Relaxed structures from a DFT study of P on Te's site in As2Te3 (C2/m)

They can include metastable forms and reference structures, such as a clean host or a free molecule. Learned potentials proposed many of the starting structures, and made any amorphous part.

A periodic cell (As20PTe29, charge +1), relaxed in r2SCAN+rVV10:
50
Lattice="-0.8559 0 9.9521 7.3066 -10.0542 0.0239 7.3066 10.0542 0.0239" pbc="T T T"
Te 5.265 -6.062 0.287
Te 12.616 0.073 0.341
Te 5.379 -2.065 0.417
Te 5.584 2.029 0.442
Te 5.426 6.088 0.397
As 10.097 0.032 1.341
As 10.048 3.974 1.367
As 2.929 -2.154 1.527
As 3.07 1.868 1.528
As 10.259 -3.918 1.564
Te 7.561 -8.039 2.765
Te 7.451 -4.082 2.787
Te 7.392 -0.043 2.801
Te 7.403 8.042 2.826
Te 7.382 4.051 2.864
Te 3.595 -3.983 3.331
Te 10.882 2.011 3.303
Te 10.904 -2.059 3.359
Te 3.673 -0.042 3.487
Te 3.754 4.06 3.587
As 8.514 -6.027 4.286
As 8.407 -2.019 4.283
As 1.137 -0.024 4.254
As 8.443 1.981 4.281
As 8.418 6.039 4.336
As 5.224 -6.007 5.706
As 12.499 -0.05 5.697
As 5.217 5.965 5.716
As 5.677 1.96 5.819
As 5.278 -1.986 5.887
Te 9.999 -0.078 6.484
Te 3.153 2.052 6.504
Te 10.03 4.059 6.48
Te 2.763 -1.917 6.645
Te 10.074 -4.096 6.718
Te 6.205 -8.095 7.112
Te 6.471 4.102 7.243
Te 6.23 8.06 7.212
Te 6.212 -4.054 7.307
Te 6.414 -0.081 7.394
As 10.851 -2.093 8.538
As 3.49 -3.939 8.579
As 3.463 0.289 8.583
As 10.858 2.01 8.567
As 3.74 3.948 8.586
Te 8.4 -6.608 9.316
P 1.279 0.892 9.475
Te 8.34 -2.142 9.64
Te 8.303 1.994 9.559
Te 8.285 6.13 9.632

A periodic cell (As20PTe29, charge +1), relaxed in r2SCAN+rVV10:
50
Lattice="-0.8559 0 9.9521 7.3066 -10.0542 0.0239 7.3066 10.0542 0.0239" pbc="T T T"
Te 5.679 -2.046 0.197
Te 5.342 -6.082 0.326
P 1.847 -0.165 0.311
Te 12.544 0.091 0.364
Te 5.336 1.986 0.425
Te 5.404 6.075 0.416
As 10.114 3.892 1.316
As 3.162 -1.845 1.391
As 10.011 -0.079 1.379
As 2.733 1.809 1.433
As 10.192 -4.036 1.455
Te 7.759 8.739 2.172
Te 7.359 -0.023 2.737
Te 7.505 -4.071 2.788
Te 7.595 -7.863 3
Te 7.57 4.103 2.968
Te 10.84 -1.949 3.307
Te 10.918 1.941 3.309
Te 4.03 -4.157 3.524
Te 3.81 0.088 3.533
Te 3.877 4.14 3.491
As 8.391 -2.001 4.236
As 8.476 1.929 4.237
As 1.31 0.081 4.252
As 8.698 -5.889 4.408
As 8.924 5.68 4.67
As 4.979 -2.324 5.402
As 5.087 -6.107 5.567
As 5.176 2.212 5.661
As 5.209 6.036 5.728
As 12.57 -0.031 5.814
Te 9.819 4.001 6.524
Te 2.706 -2.017 6.622
Te 10.055 -0.027 6.574
Te 10.048 -3.975 6.666
Te 2.765 2.072 6.657
Te 6.184 -4.16 6.98
Te 6.157 0.04 7.04
Te 6.228 4.109 7.242
Te 6.13 -8.051 7.267
Te 6.268 8.073 7.313
As 3.968 -0.013 8.433
As 3.616 -3.961 8.579
As 10.892 -2.115 8.577
As 10.787 1.889 8.591
As 3.515 3.939 8.655
Te 8.355 -2.15 9.588
Te 8.211 2.064 9.596
Te 8.288 -6.173 9.67
Te 8.433 6.221 9.7

A periodic cell (As20PTe29, charge +1), relaxed in r2SCAN+rVV10:
50
Lattice="-0.8559 0 9.9521 7.3066 -10.0542 0.0239 7.3066 10.0542 0.0239" pbc="T T T"
Te 5.314 -5.956 0.349
Te 5.603 2.104 0.311
Te 5.405 6.132 0.342
Te 4.931 -1.772 0.44
Te 12.718 -0.002 0.384
As 3.166 1.571 1.247
As 10.153 -4.043 1.382
As 10.155 -0.076 1.423
As 10.151 3.847 1.444
As 2.431 -2.342 1.79
Te 7.502 -8.032 2.65
Te 7.499 -4.038 2.649
Te 7.506 -0.01 2.729
Te 7.508 3.989 2.963
Te 7.365 7.965 3.146
Te 11.03 2.034 3.345
Te 10.929 -1.961 3.414
Te 3.774 4.058 3.37
Te 3.684 -4.063 3.461
Te 3.608 -0.023 3.463
As 8.539 -6.076 4.128
As 8.448 -2.04 4.196
As 1.087 0.092 4.27
As 8.566 1.915 4.291
As 8.659 5.672 4.681
As 5.228 2.106 5.572
As 5.088 6.001 5.564
As 5.339 -2.015 5.694
As 5.198 -5.914 5.802
As 12.627 0.05 5.801
Te 2.843 -1.848 6.533
Te 2.706 2.161 6.549
Te 10.113 0.071 6.564
Te 9.928 4.099 6.6
Te 10.008 -3.98 6.655
Te 6.452 0.12 6.898
Te 6.25 4.078 7.057
Te 6.244 8.063 7.195
Te 6.266 -7.957 7.264
Te 6.223 -3.972 7.339
As 3.677 0.282 8.164
As 10.89 -2.045 8.511
As 3.606 4.129 8.628
As 3.385 -3.894 8.688
As 10.907 1.855 8.673
Te 8.415 -6.039 9.644
Te 8.35 -2.004 9.643
Te 8.351 1.979 9.624
P 2.045 -0.366 9.733
Te 8.164 6.043 9.728

A periodic cell (As20PTe29, charge +2, net moment 1 μB), relaxed in HSE06:
50
Lattice="-0.8559 0 9.9521 7.3066 -10.0542 0.0239 7.3066 10.0542 0.0239" pbc="T T T"
Te 5.342 -6.022 0.327
Te 5.342 6.026 0.322
Te 5.37 -1.974 0.421
Te 5.37 1.976 0.423
As 9.833 0.001 1.04
As 2.805 -1.885 1.438
As 2.805 1.884 1.436
As 10.222 -4.083 1.622
As 10.219 4.082 1.626
Te 7.44 -8.058 2.54
Te 7.44 8.056 2.54
Te 7.843 -0.001 2.723
Te 7.582 -4.032 2.898
Te 7.577 4.031 2.897
Te 11.121 -2.063 3.317
Te 11.118 2.063 3.317
Te 3.656 -4.004 3.514
Te 3.66 4.005 3.509
Te 3.432 0.002 3.583
As 0.898 0 4.105
As 8.451 -6.128 4.234
As 8.447 6.125 4.235
As 8.782 -2.021 4.378
As 8.778 2.017 4.377
As 5.085 -5.949 5.536
As 5.084 5.951 5.535
As 12.412 0.002 5.764
As 5.298 -1.975 5.876
As 5.295 1.976 5.877
Te 9.934 0.002 6.501
Te 10.009 -4.012 6.659
Te 2.802 -2.003 6.661
Te 2.799 2.006 6.661
Te 10.009 4.011 6.661
Te 6.069 -7.998 7.186
Te 6.208 -4.077 7.168
Te 6.204 4.078 7.169
Te 6.069 8.003 7.187
Te 6.216 0 7.456
As 10.796 -2.265 8.516
As 3.564 -0.001 8.545
As 10.802 2.268 8.519
As 3.557 -3.854 8.687
As 3.559 3.853 8.686
Te 8.35 -6.19 9.721
Te 8.183 -2.177 9.664
Te 13.582 0.001 9.72
Te 8.184 2.18 9.666
Te 8.35 6.191 9.723
P 1.392 -0.002 9.957

A periodic cell (As20PTe29, charge +1), relaxed in HSE06:
50
Lattice="-0.8559 0 9.9521 7.3066 -10.0542 0.0239 7.3066 10.0542 0.0239" pbc="T T T"
P 2.234 -0.001 0.082
Te 5.353 -6.034 0.321
Te 5.355 6.034 0.318
Te 5.342 -1.986 0.429
Te 5.342 1.988 0.43
As 9.809 0 1.024
As 2.796 -1.924 1.489
As 2.796 1.924 1.486
As 10.22 -4.053 1.589
As 10.216 4.053 1.59
Te 7.441 -8.044 2.586
Te 7.443 8.046 2.588
Te 7.805 -0.001 2.707
Te 7.57 -4.044 2.873
Te 7.568 4.045 2.876
Te 11.103 -2.061 3.311
Te 11.103 2.06 3.312
Te 3.691 -4.019 3.483
Te 3.69 4.019 3.482
Te 3.459 0.002 3.593
As 0.941 0.002 4.128
As 8.479 -6.103 4.243
As 8.481 6.104 4.245
As 8.762 -2.027 4.35
As 8.761 2.023 4.351
As 5.059 -5.913 5.497
As 5.061 5.914 5.5
As 12.451 0 5.734
As 5.262 -1.945 5.903
As 5.263 1.945 5.906
Te 9.967 0 6.439
Te 10.006 -4.001 6.653
Te 2.764 -2.005 6.687
Te 2.765 2.006 6.687
Te 10.002 4.002 6.652
Te 6.194 -4.063 7.143
Te 6.191 4.063 7.146
Te 6.076 -7.977 7.157
Te 6.078 7.979 7.16
Te 6.208 -0.001 7.492
As 10.863 -2.252 8.49
As 10.861 2.255 8.489
As 3.486 -0.001 8.618
As 3.519 -3.841 8.685
As 3.518 3.841 8.684
Te 8.182 -2.17 9.627
Te 8.18 2.17 9.63
Te 8.314 -6.199 9.711
Te 13.59 0.002 9.683
Te 8.317 6.198 9.713

A periodic cell (As20PTe29, charge -1), relaxed in HSE06:
50
Lattice="-0.8559 0 9.9521 7.3066 -10.0542 0.0239 7.3066 10.0542 0.0239" pbc="T T T"
Te 5.377 -6.015 0.347
Te 5.398 -2.002 0.336
Te 5.398 2.004 0.334
Te 5.38 6.02 0.346
Te 12.669 0.002 0.397
As 2.858 -1.785 1.233
As 2.858 1.783 1.233
As 10.179 0 1.377
As 10.23 -4.067 1.481
As 10.227 4.067 1.481
Te 7.504 -8.057 2.725
Te 7.469 -0.001 2.745
Te 7.501 8.06 2.723
Te 7.515 -4.064 2.754
Te 7.511 4.064 2.75
Te 3.717 -4.022 3.382
Te 10.936 -2.012 3.38
Te 3.657 -0.001 3.404
Te 10.933 2.014 3.381
Te 3.724 4.022 3.383
As 8.561 -6.083 4.19
As 8.484 -2.02 4.207
As 1.186 0 4.184
As 8.48 2.019 4.204
As 8.553 6.084 4.188
As 5.201 -5.998 5.741
As 5.197 5.999 5.736
As 5.243 -1.985 5.817
As 12.625 0.002 5.845
As 5.241 1.986 5.815
Te 2.772 -2.008 6.626
Te 10.146 0.002 6.588
Te 2.771 2.011 6.627
Te 10.067 -4.013 6.66
Te 10.07 4.016 6.662
Te 6.243 -4.022 7.236
Te 6.242 4.023 7.231
Te 6.27 -8.007 7.256
Te 6.267 0.001 7.278
Te 6.27 8.008 7.252
As 3.555 -3.986 8.589
As 10.872 -2.04 8.589
As 3.463 -0.001 8.614
As 10.869 2.041 8.59
As 3.556 3.986 8.589
Te 8.38 -6.093 9.648
Te 8.387 2.036 9.649
Te 8.378 6.093 9.646
Te 8.39 -2.038 9.651
P 1.347 0 9.692

A periodic cell (As20PTe29, net moment 1 μB), relaxed in HSE06:
50
Lattice="-0.8559 0 9.9521 7.3066 -10.0542 0.0239 7.3066 10.0542 0.0239" pbc="T T T"
Te 5.401 -1.994 0.349
Te 5.391 6.039 0.349
Te 5.381 -6.022 0.35
Te 12.679 0.009 0.389
Te 5.401 2.01 0.351
As 2.856 -1.804 1.251
As 2.852 1.787 1.254
As 10.181 -0.004 1.363
As 10.221 -4.076 1.464
As 10.208 4.062 1.462
Te 7.511 -8.065 2.725
Te 7.513 -4.067 2.733
Te 7.482 -0.011 2.723
Te 7.499 4.056 2.73
Te 7.501 8.05 2.725
Te 3.694 -4.049 3.383
Te 10.923 -2.03 3.358
Te 3.664 -0.016 3.404
Te 10.916 2.008 3.362
Te 3.705 4.025 3.389
As 8.541 -6.075 4.196
As 8.472 -2.028 4.2
As 1.195 -0.006 4.183
As 8.461 2.017 4.192
As 8.529 6.067 4.192
As 5.235 6.013 5.744
As 5.248 -6.016 5.756
As 5.278 -1.99 5.82
As 12.625 0.003 5.826
As 5.272 1.981 5.814
Te 2.803 -2 6.631
Te 10.154 0.011 6.582
Te 2.8 2.015 6.633
Te 10.097 -4.005 6.667
Te 10.105 4.018 6.666
Te 6.265 4.025 7.241
Te 6.276 -8.02 7.276
Te 6.267 -4.022 7.254
Te 6.29 0.001 7.284
Te 6.273 8.021 7.262
As 3.578 -3.978 8.596
As 10.879 -2.033 8.588
As 3.458 -0.002 8.632
As 10.873 2.037 8.591
As 3.583 3.974 8.598
Te 8.389 -6.122 9.641
Te 8.395 -2.048 9.642
Te 8.386 2.015 9.633
Te 8.382 6.095 9.639
P 1.347 -0.008 9.722

A periodic cell (As20PTe29, net moment 1 μB), relaxed in HSE06:
50
Lattice="-0.8559 0 9.9521 7.3066 -10.0542 0.0239 7.3066 10.0542 0.0239" pbc="T T T"
P 2.246 -0.001 0.082
Te 5.337 -6.049 0.344
Te 5.339 6.05 0.341
Te 5.357 -1.997 0.417
Te 5.357 1.998 0.418
As 10.123 -0.001 1.055
As 2.804 -1.931 1.474
As 2.804 1.932 1.471
As 10.184 -3.973 1.576
As 10.18 3.971 1.577
Te 7.457 -8.046 2.58
Te 7.459 8.049 2.581
Te 7.528 -4.017 2.828
Te 7.615 -0.002 2.764
Te 7.526 4.018 2.832
Te 11 -2 3.288
Te 11 2 3.289
Te 3.676 -4.056 3.505
Te 3.677 4.057 3.504
Te 3.485 0.001 3.585
As 0.971 0.002 4.127
As 8.469 -6.059 4.224
As 8.468 6.06 4.226
As 8.617 -1.941 4.31
As 8.617 1.936 4.312
As 5.115 -5.911 5.548
As 5.118 5.912 5.55
As 12.471 0 5.759
As 5.245 -1.97 5.865
As 5.246 1.97 5.867
Te 9.959 0.001 6.413
Te 10.057 -3.987 6.671
Te 2.767 -2.016 6.69
Te 2.768 2.017 6.69
Te 10.053 3.988 6.671
Te 6.126 -8.005 7.182
Te 6.217 -4.053 7.152
Te 6.217 4.053 7.154
Te 6.128 8.007 7.184
Te 6.191 -0.001 7.437
As 10.843 -2.229 8.533
As 10.843 2.232 8.532
As 3.506 -0.002 8.607
As 3.508 -3.868 8.677
As 3.509 3.868 8.675
Te 8.283 -2.107 9.645
Te 8.281 2.108 9.647
Te 8.307 -6.217 9.689
Te 13.575 0.002 9.727
Te 8.308 6.216 9.692

A periodic cell (As20PTe29, charge +2, net moment 1 μB), relaxed in DD-RSH-CAM:
50
Lattice="-0.8559 0 9.9521 7.3066 -10.0542 0.0239 7.3066 10.0542 0.0239" pbc="T T T"
Te 5.36 -6.026 0.324
Te 5.36 6.03 0.318
Te 5.393 -1.977 0.429
Te 5.394 1.979 0.43
As 9.818 0.001 1.068
As 2.803 -1.889 1.444
As 2.803 1.888 1.442
As 10.202 -4.085 1.604
As 10.2 4.085 1.607
Te 7.427 -8.061 2.547
Te 7.428 8.059 2.546
Te 7.819 -0.002 2.746
Te 7.576 -4.032 2.902
Te 7.572 4.031 2.901
Te 11.136 -2.055 3.327
Te 11.132 2.055 3.327
Te 3.677 -4.006 3.518
Te 3.682 4.006 3.513
Te 3.433 0.001 3.593
As 0.88 -0.001 4.125
As 8.462 -6.128 4.248
As 8.457 6.126 4.251
As 8.787 -2.023 4.398
As 8.783 2.019 4.397
As 5.076 -5.96 5.5
As 5.074 5.963 5.5
As 12.411 0.001 5.751
As 5.299 -1.978 5.869
As 5.297 1.979 5.869
Te 9.914 0.002 6.505
Te 9.996 -4.023 6.649
Te 2.801 -2.008 6.657
Te 2.799 2.011 6.657
Te 9.997 4.021 6.652
Te 6.075 -7.997 7.178
Te 6.203 -4.086 7.169
Te 6.198 4.086 7.169
Te 6.075 8.002 7.179
Te 6.223 0 7.468
As 10.808 -2.253 8.492
As 10.813 2.257 8.495
As 3.584 -0.002 8.551
As 3.575 -3.864 8.68
As 3.577 3.864 8.68
Te 8.34 -6.173 9.718
Te 8.153 -2.185 9.665
Te 13.585 0.001 9.729
Te 8.155 2.187 9.667
Te 8.34 6.173 9.719
P 1.393 -0.002 9.951

A periodic cell (As20PTe29, charge +1), relaxed in DD-RSH-CAM:
50
Lattice="-0.8559 0 9.9521 7.3066 -10.0542 0.0239 7.3066 10.0542 0.0239" pbc="T T T"
P 2.237 -0.002 0.077
Te 5.365 -6.038 0.318
Te 5.369 6.038 0.319
Te 5.362 -1.985 0.435
Te 5.36 1.988 0.436
As 9.782 0 1.055
As 2.795 -1.928 1.492
As 2.793 1.928 1.489
As 10.204 -4.059 1.571
As 10.201 4.059 1.572
Te 7.433 -8.043 2.59
Te 7.436 8.045 2.592
Te 7.783 -0.002 2.737
Te 7.57 -4.042 2.869
Te 7.569 4.044 2.873
Te 11.107 -2.052 3.315
Te 11.106 2.051 3.317
Te 3.701 -4.02 3.485
Te 3.699 4.021 3.485
Te 3.453 0.001 3.598
As 0.923 0.002 4.146
As 8.485 -6.102 4.259
As 8.488 6.104 4.263
As 8.759 -2.031 4.375
As 8.758 2.027 4.377
As 5.056 -5.921 5.465
As 5.059 5.921 5.469
As 12.451 0 5.713
As 5.271 -1.946 5.893
As 5.271 1.946 5.895
Te 9.961 0 6.449
Te 10 -4.004 6.647
Te 9.996 4.005 6.645
Te 2.769 -2.007 6.682
Te 2.77 2.007 6.682
Te 6.07 -7.979 7.148
Te 6.188 -4.07 7.151
Te 6.186 4.069 7.156
Te 6.073 7.982 7.15
Te 6.216 -0.001 7.501
As 10.867 -2.241 8.472
As 10.866 2.242 8.47
As 3.509 -0.001 8.611
As 3.539 -3.859 8.678
As 3.538 3.861 8.678
Te 8.165 -2.171 9.626
Te 8.163 2.172 9.629
Te 8.308 -6.18 9.707
Te 13.594 0.003 9.701
Te 8.31 6.179 9.708

A periodic cell (As20PTe29, charge -1), relaxed in DD-RSH-CAM:
50
Lattice="-0.8559 0 9.9521 7.3066 -10.0542 0.0239 7.3066 10.0542 0.0239" pbc="T T T"
Te 5.409 -2.003 0.345
Te 5.409 2.005 0.343
Te 5.39 -6.015 0.356
Te 12.68 0.002 0.408
Te 5.394 6.02 0.355
As 2.847 -1.79 1.239
As 2.847 1.789 1.239
As 10.164 0 1.388
As 10.214 -4.062 1.478
As 10.21 4.063 1.478
Te 7.5 -8.056 2.721
Te 7.465 0 2.744
Te 7.508 4.068 2.749
Te 7.497 8.06 2.718
Te 7.512 -4.067 2.753
Te 3.735 -4.016 3.386
Te 10.944 -2.011 3.389
Te 3.672 -0.001 3.411
Te 10.94 2.013 3.389
Te 3.742 4.017 3.386
As 8.565 -6.089 4.204
As 8.481 -2.02 4.223
As 1.187 0 4.197
As 8.477 2.019 4.221
As 8.557 6.089 4.201
As 5.194 -5.993 5.718
As 5.19 5.993 5.712
As 5.244 -1.981 5.805
As 12.634 0.002 5.837
As 5.241 1.983 5.802
Te 2.758 -2.009 6.619
Te 10.139 0.002 6.581
Te 2.757 2.011 6.62
Te 10.053 -4.013 6.654
Te 10.056 4.016 6.656
Te 6.244 -4.024 7.236
Te 6.243 4.025 7.232
Te 6.275 -8.001 7.258
Te 6.27 0.001 7.283
Te 6.274 8.002 7.254
As 3.568 -3.989 8.582
As 10.889 -2.037 8.587
As 3.466 -0.001 8.618
As 10.886 2.039 8.588
As 3.569 3.99 8.581
Te 8.367 -6.092 9.636
Te 8.379 -2.039 9.643
Te 8.376 2.037 9.642
Te 8.364 6.092 9.634
P 1.34 0 9.693

A periodic cell (As20PTe29, net moment 1 μB), relaxed in DD-RSH-CAM:
50
Lattice="-0.8559 0 9.9521 7.3066 -10.0542 0.0239 7.3066 10.0542 0.0239" pbc="T T T"
Te 5.396 -6.027 0.359
Te 5.416 -2 0.355
Te 12.693 0.008 0.396
Te 5.417 2.011 0.358
Te 5.406 6.04 0.358
As 2.848 -1.809 1.26
As 2.844 1.793 1.263
As 10.165 -0.005 1.375
As 10.202 -4.072 1.464
As 10.189 4.058 1.461
Te 7.503 -8.065 2.726
Te 7.502 -4.069 2.734
Te 7.472 -0.011 2.729
Te 7.488 4.058 2.729
Te 7.496 8.05 2.725
Te 3.715 -4.042 3.393
Te 10.937 -2.03 3.371
Te 3.683 -0.014 3.413
Te 10.928 2.011 3.375
Te 3.726 4.02 3.398
As 8.543 -6.077 4.205
As 8.473 -2.03 4.213
As 1.2 -0.006 4.193
As 8.459 2.018 4.205
As 8.533 6.069 4.203
As 5.241 -6.011 5.74
As 5.225 6.006 5.728
As 5.276 -1.982 5.81
As 12.633 0.004 5.819
As 5.271 1.975 5.804
Te 2.787 -2.001 6.623
Te 10.146 0.008 6.572
Te 2.784 2.014 6.626
Te 10.078 -4.009 6.656
Te 10.087 4.018 6.654
Te 6.271 -4.021 7.248
Te 6.268 4.024 7.235
Te 6.287 -8.016 7.273
Te 6.299 0.001 7.29
Te 6.282 8.016 7.257
As 3.592 -3.984 8.586
As 10.896 -2.03 8.581
As 3.459 -0.001 8.638
As 10.89 2.036 8.583
As 3.598 3.98 8.588
Te 8.372 -6.12 9.631
Te 8.38 -2.048 9.632
Te 8.372 2.019 9.625
Te 8.366 6.097 9.629
P 1.338 -0.007 9.725

A periodic cell (As20PTe29, net moment 1 μB), relaxed in DD-RSH-CAM:
50
Lattice="-0.8559 0 9.9521 7.3066 -10.0542 0.0239 7.3066 10.0542 0.0239" pbc="T T T"
P 2.246 -0.002 0.067
Te 5.353 -6.051 0.348
Te 5.356 6.053 0.347
Te 5.377 -1.997 0.426
Te 5.377 1.999 0.426
As 10.104 -0.002 1.09
As 2.796 -1.928 1.476
As 2.797 1.928 1.472
As 10.169 -3.99 1.56
As 10.164 3.989 1.562
Te 7.432 -8.048 2.581
Te 7.434 8.051 2.581
Te 7.654 -0.001 2.745
Te 7.527 -4.025 2.826
Te 7.525 4.025 2.83
Te 11.011 -2.003 3.292
Te 11.009 2.003 3.294
Te 3.688 -4.053 3.507
Te 3.688 4.054 3.504
Te 3.485 0.001 3.587
As 0.953 0.002 4.129
As 8.473 -6.068 4.237
As 8.473 6.07 4.239
As 8.623 -1.95 4.325
As 8.622 1.944 4.329
As 5.112 -5.913 5.523
As 5.115 5.914 5.526
As 12.466 0 5.74
As 5.258 -1.967 5.862
As 5.259 1.966 5.863
Te 9.945 0 6.423
Te 10.048 -3.992 6.665
Te 2.775 -2.013 6.683
Te 2.776 2.014 6.683
Te 10.044 3.992 6.665
Te 6.111 -8.009 7.181
Te 6.211 -4.061 7.16
Te 6.21 4.06 7.163
Te 6.114 8.011 7.183
Te 6.205 -0.002 7.452
As 10.851 -2.209 8.529
As 10.85 2.212 8.528
As 3.529 -0.001 8.604
As 3.523 -3.889 8.669
As 3.525 3.891 8.667
Te 8.258 -2.114 9.645
Te 8.258 2.113 9.648
Te 8.297 -6.196 9.685
Te 8.295 6.196 9.687
Te 13.563 0.002 9.761
